Relaxed structures: Co2Al5

In Co2Al5, one Al atom in 20 (next to 6 Al and 6 Co) was replaced by Sn, Hg or Pb. All runs used one cell of 28 atoms, in which the atoms and the lattice relaxed.

Sn substituting for Al (next to 6 Al and 6 Co) in Co2Al5 (P63/mmc), 1 in 20, relaxed in r2SCAN (VASP):
{"group": "P-3m1", "cell": {"a": 7.692, "c": 7.533}, "sites": [["Al", "1b", 0, 0, 0.5], ["Al", "6i", 0.0593, 0.5296, 0.7465], ["Al", "6i", 0.1925, 0.385, 0.4378], ["Al", "6i", 0.202, 0.4041, 0.0541], ["Co", "2d", "1/3", "2/3", 0.2549], ["Co", "6i", 0.1304, 0.2607, 0.7463], ["Sn", "1a", 0, 0, 0]]}

Sn substituting for Al (next to 6 Al and 6 Co) in Co2Al5 (P63/mmc), 1 in 20, relaxed in PBEsol (VASP):
{"group": "P-3m1", "cell": {"a": 7.696, "c": 7.538}, "sites": [["Al", "1b", 0, 0, 0.5], ["Al", "6i", 0.0613, 0.5307, 0.2539], ["Al", "6i", 0.1929, 0.3858, 0.5618], ["Al", "6i", 0.2022, 0.4044, 0.9463], ["Co", "2d", "1/3", "2/3", 0.7455], ["Co", "6i", 0.1302, 0.2604, 0.2535], ["Sn", "1a", 0, 0, 0]]}

Pb substituting for Al (next to 6 Al and 6 Co) in Co2Al5 (P63/mmc), 1 in 20, relaxed in r2SCAN (VASP):
{"group": "P-3m1", "cell": {"a": 7.73, "c": 7.547}, "sites": [["Al", "1b", 0, 0, 0.5], ["Al", "6i", 0.0578, 0.5289, 0.2545], ["Al", "6i", 0.192, 0.3839, 0.5631], ["Al", "6i", 0.2049, 0.4099, 0.949], ["Co", "2d", "1/3", "2/3", 0.7438], ["Co", "6i", 0.1324, 0.2648, 0.2561], ["Pb", "1a", 0, 0, 0]]}

Pb substituting for Al (next to 6 Al and 6 Co) in Co2Al5 (P63/mmc), 1 in 20, relaxed in PBEsol (VASP):
{"group": "P-3m1", "cell": {"a": 7.733, "c": 7.549}, "sites": [["Al", "1b", 0, 0, 0.5], ["Al", "6i", 0.0601, 0.5301, 0.2551], ["Al", "6i", 0.1924, 0.3847, 0.5629], ["Al", "6i", 0.205, 0.41, 0.9494], ["Co", "2d", "1/3", "2/3", 0.7443], ["Co", "6i", 0.1321, 0.2643, 0.256], ["Pb", "1a", 0, 0, 0]]}
